Trigonal PdLi6 from first principles

PdLi6 was derived from PdAu6 (R-3m) by replacing Au by Li.

How was it computed?
The geometry is from r2SCAN (VASP, 520 eV cutoff) under symmetry constraints. Values from the machine-learned potential PET-OMat-S follow a separate relaxation.

Computing times, on virtual CPUs of a shared Intel Xeon server
Method | k-points | One run
r2SCAN (VASP) | 10×10×10 | 5.5 min on 2 CPUs
MS-PBEl (VASP) | 10×10×10 | 7.4 min on 1 CPU
PET-OMat-S | n/a | under 1 s on 1 CPU
One run is the wall time to compute the 7-atom cell from scratch, at fixed geometry with those k-points, plus any analysis of its bands, orbitals and charges, which differs between methods.

The density of states is a broadened average over interpolated bands, and can be 20% or more from the value at the Fermi level itself.

What does the calculation predict?
Property | Method and value
Formation energy (eV/atom) | r2SCAN gives −0.155, PET-OMat-S gives −0.174
Volume per atom (Å³) | r2SCAN gives 16.42, PET-OMat-S gives 16.49
Bulk modulus (GPa) | PET-OMat-S gives 23
Density of states at E_F (states/eV per atom) | r2SCAN gives 0.34

It has no band gap in r2SCAN, and the states at the Fermi level are mainly Pd p and Pd d.

What is known of its stability?
At 0 K, PET-OMat-S finds no imaginary vibration in a supercell of 56 atoms.

Where are the atoms?
The crystal is trigonal (R-3m). Its primitive cell in extended XYZ format, in Å:
7
Lattice="4.4922 0 0 -2.2461 -3.8904 0 0 2.5936 -6.5766" pbc="T T T"
Pd 0 0 0
Li 2.246 -1.297 -3.961
Li 0 0 -2.615
Li 2.246 -1.297 -0.847
Li 0 0 -5.73
Li 2.246 1.297 -4.896
Li 0 -2.594 -1.68